Relaxed structures: ErPtSb

In ErPtSb, every Sb atom was replaced by P or Bi. Each began in the structure of ErPtSb, and the atoms and the lattice relaxed within its symmetry.

ErPtSb (F-43m), spin-polarized, relaxed in SOGGA11 (VASP):
{"group": "F-43m", "cell": {"a": 6.616}, "sites": [["Er", "4a", 0, 0, 0], ["Pt", "4c", 0.25, 0.25, 0.25], ["Sb", "4b", 0, 0, 0.5]]}

ErPtSb (F-43m), spin-polarized, relaxed in rVV10+U (our DFT code):
{"group": "F-43m", "cell": {"a": 6.632}, "sites": [["Er", "4a", 0, 0, 0], ["Pt", "4c", 0.25, 0.25, 0.25], ["Sb", "4b", 0, 0, 0.5]]}

ErPtP (F-43m), spin-polarized, relaxed in SOGGA11 (VASP):
{"group": "F-43m", "cell": {"a": 6.291}, "sites": [["Er", "4a", 0, 0, 0], ["P", "4b", 0, 0, 0.5], ["Pt", "4c", 0.25, 0.25, 0.25]]}

ErPtP (F-43m), spin-polarized, relaxed in rVV10+U (our DFT code):
{"group": "F-43m", "cell": {"a": 6.326}, "sites": [["Er", "4a", 0, 0, 0], ["P", "4b", 0, 0, 0.5], ["Pt", "4c", 0.25, 0.25, 0.25]]}

ErPtP (F-43m), spin-polarized, relaxed in r2SCAN (our DFT code) (doubtful: the run may have ended in a false, metastable or unconverged electronic or spin state):
{"group": "F-43m", "cell": {"a": 6.248}, "sites": [["Er", "4a", 0, 0, 0], ["P", "4b", 0, 0, 0.5], ["Pt", "4c", 0.25, 0.25, 0.25]]}

ErPtBi (F-43m), spin-polarized, relaxed in PBEsol (VASP):
{"group": "F-43m", "cell": {"a": 6.654}, "sites": [["Bi", "4b", 0, 0, 0.5], ["Er", "4a", 0, 0, 0], ["Pt", "4c", 0.25, 0.25, 0.25]]}

ErPtBi (F-43m), spin-polarized, relaxed in SOGGA11 (VASP):
{"group": "F-43m", "cell": {"a": 6.729}, "sites": [["Bi", "4b", 0, 0, 0.5], ["Er", "4a", 0, 0, 0], ["Pt", "4c", 0.25, 0.25, 0.25]]}

ErPtBi (F-43m), spin-polarized, relaxed in rVV10+U (our DFT code):
{"group": "F-43m", "cell": {"a": 6.762}, "sites": [["Bi", "4b", 0, 0, 0.5], ["Er", "4a", 0, 0, 0], ["Pt", "4c", 0.25, 0.25, 0.25]]}

ErPtBi (F-43m), spin-polarized, relaxed in r2SCAN (our DFT code):
{"group": "F-43m", "cell": {"a": 6.677}, "sites": [["Bi", "4b", 0, 0, 0.5], ["Er", "4a", 0, 0, 0], ["Pt", "4c", 0.25, 0.25, 0.25]]}

ErPtBi (F-43m), held on the lattice of ErPtSb, spin-polarized, relaxed in PBEsol (VASP):
{"group": "F-43m", "cell": {"a": 6.522}, "sites": [["Bi", "4b", 0, 0, 0.5], ["Er", "4a", 0, 0, 0], ["Pt", "4c", 0.25, 0.25, 0.25]]}

ErPtBi (F-43m), held on the lattice of ErPtSb, spin-polarized, relaxed in SOGGA11 (VASP):
{"group": "F-43m", "cell": {"a": 6.616}, "sites": [["Bi", "4b", 0, 0, 0.5], ["Er", "4a", 0, 0, 0], ["Pt", "4c", 0.25, 0.25, 0.25]]}

ErPtBi (F-43m), held on the lattice of ErPtSb, spin-polarized, relaxed in rVV10+U (our DFT code):
{"group": "F-43m", "cell": {"a": 6.632}, "sites": [["Bi", "4b", 0, 0, 0.5], ["Er", "4a", 0, 0, 0], ["Pt", "4c", 0.25, 0.25, 0.25]]}

ErPtBi (F-43m), held on the lattice of ErPtSb, spin-polarized, relaxed in r2SCAN (our DFT code):
{"group": "F-43m", "cell": {"a": 6.546}, "sites": [["Bi", "4b", 0, 0, 0.5], ["Er", "4a", 0, 0, 0], ["Pt", "4c", 0.25, 0.25, 0.25]]}
